Relaxed structures: InGaTe3

Films of InGaTe3 were cut with (001) or (010) faces. Each has the bulk's composition, and bare surfaces. Indices refer to the conventional cell of the ordered crystal (P21/c). The in-plane lattice was held at the bulk's, and all atoms relaxed.

InGaTe3 (P21/c), relaxed in HSE06:
{"group": "P2_1/c", "cell": {"a": 7.495, "b": 8.256, "c": 13.442, "beta": 122.77}, "sites": [["Ga", "4e", 0.2876, 0.0395, 0.357], ["In", "4e", 0.0625, 0.7394, 0.9891], ["Te", "4e", 0.09, 0.5561, 0.174], ["Te", "4e", 0.2696, 0.048, 0.1582], ["Te", "4e", 0.4336, 0.7411, 0.9771]]}

The (001) surface of InGaTe3 (P21/c), 11.0 Å film, relaxed in HSE06:
20
Lattice="7.5088 0 0 0 8.2393 0 0 0 22.5458" pbc="T T F"
Te 7.052 4.692 6.247
Te 0.579 0.89 6.646
Ga 4.835 4.406 7.383
In 0.621 6.682 7.908
Te 4.079 2.074 8.215
Te 3.386 6.032 8.774
In 6.876 1.687 8.966
Ga 2.883 3.668 10.038
Te 6.695 7.417 10.323
Te 0.38 3.648 10.595
Te 3.161 7.768 11.951
Te 4.355 3.298 12.222
Ga 0.658 7.787 12.508
In 4.174 5.807 13.58
Te 0.155 1.912 13.772
Te 6.971 6.193 14.331
In 2.92 2.563 14.638
Ga 6.215 0.286 15.163
Te 2.962 5.01 15.9
Te 3.997 0.572 16.298

The (001) surface of InGaTe3 (P21/c), 11.0 Å film, relaxed in PBEsol:
20
Lattice="7.395 0 0 0 8.0554 0 0 0 22.5458" pbc="T T F"
Te 7.022 4.479 6.368
Te 0.567 0.998 6.798
Ga 4.727 4.27 7.392
In 0.614 6.556 7.978
Te 3.899 1.933 8.223
Te 3.387 5.96 8.835
In 6.639 1.682 9.108
Ga 2.821 3.59 10.048
Te 6.519 7.184 10.389
Te 0.343 3.626 10.737
Te 3.145 7.654 11.808
Te 4.363 3.156 12.157
Ga 0.667 7.617 12.497
In 4.243 5.71 13.438
Te 0.1 1.932 13.711
Te 6.983 5.961 14.323
In 2.873 2.528 14.567
Ga 6.155 0.242 15.153
Te 2.921 5.026 15.748
Te 3.86 0.451 16.178

The (001) surface of InGaTe3 (P21/c), 11.0 Å film, relaxed in r2SCAN:
20
Lattice="7.5184 0 0 0 8.2098 0 0 0 22.5458" pbc="T T F"
Te 7.058 4.664 6.257
Te 0.569 0.901 6.653
Ga 4.824 4.373 7.356
In 0.605 6.663 7.929
Te 4.076 2.04 8.208
Te 3.398 6.02 8.745
In 6.874 1.698 8.982
Ga 2.899 3.658 10.023
Te 6.68 7.393 10.35
Te 0.407 3.639 10.628
Te 3.139 7.744 11.918
Te 4.384 3.288 12.196
Ga 0.646 7.763 12.522
In 4.19 5.803 13.564
Te 0.148 1.915 13.8
Te 6.988 6.145 14.338
In 2.941 2.558 14.617
Ga 6.24 0.268 15.189
Te 2.977 5.006 15.892
Te 4.006 0.559 16.289

The (010) surface of InGaTe3 (P21/c), 8.1 Å film, relaxed in HSE06:
20
Lattice="7.5089 -0.0528 0 -0.1643 11.2778 0 0 0 20.4375" pbc="T T F"
Te 6.542 1.721 6.578
Te 2.794 3.718 6.581
Ga 0.302 3.953 6.984
Te 6.691 6.104 7.419
Te 3.31 0.289 8.241
In 4.22 5.275 8.358
In 0.46 0.49 8.518
Te 6.684 9.266 9.448
Te 2.707 7.4 9.603
Ga 4.072 9.64 9.828
Ga 3.273 1.585 10.609
Te 4.637 3.825 10.834
Te 0.661 1.959 10.989
In 6.885 10.735 11.92
In 3.125 5.95 12.079
Te 4.035 10.936 12.196
Te 0.653 5.121 13.018
Ga 7.043 7.272 13.454
Te 4.55 7.507 13.856
Te 0.803 9.504 13.859

The (010) surface of InGaTe3 (P21/c), 8.1 Å film, relaxed in PBEsol:
20
Lattice="7.395 -0.0066 0 -0.0939 11.0631 0 0 0 20.4375" pbc="T T F"
Te 6.31 1.766 6.699
Te 2.781 3.562 6.674
Ga 0.295 3.887 7.038
Te 6.613 6.116 7.406
Te 3.281 0.322 8.221
In 4.186 5.212 8.394
In 0.44 0.458 8.558
Te 6.66 9.033 9.473
Te 2.595 7.279 9.596
Ga 4.054 9.461 9.834
Ga 3.247 1.596 10.603
Te 4.706 3.777 10.841
Te 0.641 2.024 10.965
In 6.861 10.598 11.88
In 3.115 5.845 12.044
Te 4.02 10.735 12.217
Te 0.688 4.941 13.032
Ga 7.006 7.169 13.4
Te 0.991 9.291 13.739
Te 4.52 7.495 13.764

The (010) surface of InGaTe3 (P21/c), 8.1 Å film, relaxed in r2SCAN:
20
Lattice="7.5184 -0.0293 0 -0.1292 11.2713 0 0 0 20.4375" pbc="T T F"
Te 6.538 1.755 6.599
Te 2.802 3.734 6.578
Ga 0.314 3.944 7.001
Te 6.718 6.118 7.423
Te 3.317 0.283 8.228
In 4.238 5.287 8.364
In 0.46 0.476 8.522
Te 6.718 9.262 9.458
Te 2.721 7.423 9.605
Ga 4.108 9.649 9.842
Ga 3.281 1.593 10.595
Te 4.669 3.819 10.832
Te 0.671 1.98 10.98
In 6.929 10.766 11.915
In 3.151 5.955 12.073
Te 4.072 10.959 12.209
Te 0.672 5.124 13.015
Ga 7.075 7.298 13.436
Te 0.851 9.487 13.839
Te 4.587 7.508 13.86
